Sr2TiNbSe6 (P4/mmm)

Sr2TiNbSe6 was derived from Sr2TiNbO6 (P4/mmm; itself made from SrTiO3 by substitution) by replacing O by Se.

Method
Quantum ESPRESSO relaxed the cell in PBE, with GBRV 1.5 ultrasoft PBE pseudopotentials, cutoffs of 40 Ry for the orbitals and 320 Ry for the density, and Gaussian smearing of 0.1 eV. That geometry also served for r2SCAN (VASP). A copy was also relaxed with the machine-learned potential SevenNet-0.

Computing times, on virtual CPUs of a shared server
Method | k-points | One run
PBE (Quantum ESPRESSO) | 7×7×4 | 2.1 min on 8 CPUs
r2SCAN (VASP) | 7×7×4 | not given
SevenNet-0 | n/a | under 1 s on 1 CPU
One run is the wall time to compute the 10-atom cell from scratch, at fixed geometry with those k-points, plus any analysis of its bands, orbitals and charges, which differs between methods.

A machine-learned potential finds that this structure, once disturbed, distorts and gains at least 121 meV per atom. The density of states is a broadened average over interpolated bands, and can be 20% or more from the value at the Fermi level itself. The orbitals' densities at the program's own Fermi level add up to more than the PBE density of states. Two such values in three are over 10% too low, and some by half.

Structure
{"space_group": "P4/mmm (No. 123)", "abc_angstrom": [5.065, 5.065, 10.161], "angles": [90, 90, 90], "sites": [["Se", "2f", 0, 0.5, 0], ["Se", "2h", 0.5, 0.5, 0.2474], ["Se", "2e", 0, 0.5, 0.5], ["Ti", "1c", 0.5, 0.5, 0], ["Sr", "2g", 0, 0, 0.2314], ["Nb", "1d", 0.5, 0.5, 0.5]]}

Properties
Property | Method and value
Formation energy (eV/atom) | PBE gives −1.176, SevenNet-0 gives −1.206
Volume per atom (Å³) | PBE gives 26.06, SevenNet-0 gives 26.59
Density of states at E_F (states/eV per atom) | PBE gives 0.35, r2SCAN gives 0.28
Highest phonon at Γ (cm⁻¹) | SevenNet-0 gives 192

It has no band gap in PBE, and the states at the Fermi level are mainly Se p, Nb d and Ti d. Local-orbital PW91 in the program SIESTA disagrees on the highest TO phonon at Γ, giving 242 cm⁻¹.

Stability
At 0 K, local-orbital PW91 in the program SIESTA finds it unstable, with imaginary vibration at the zone centre (down to 35i cm⁻¹).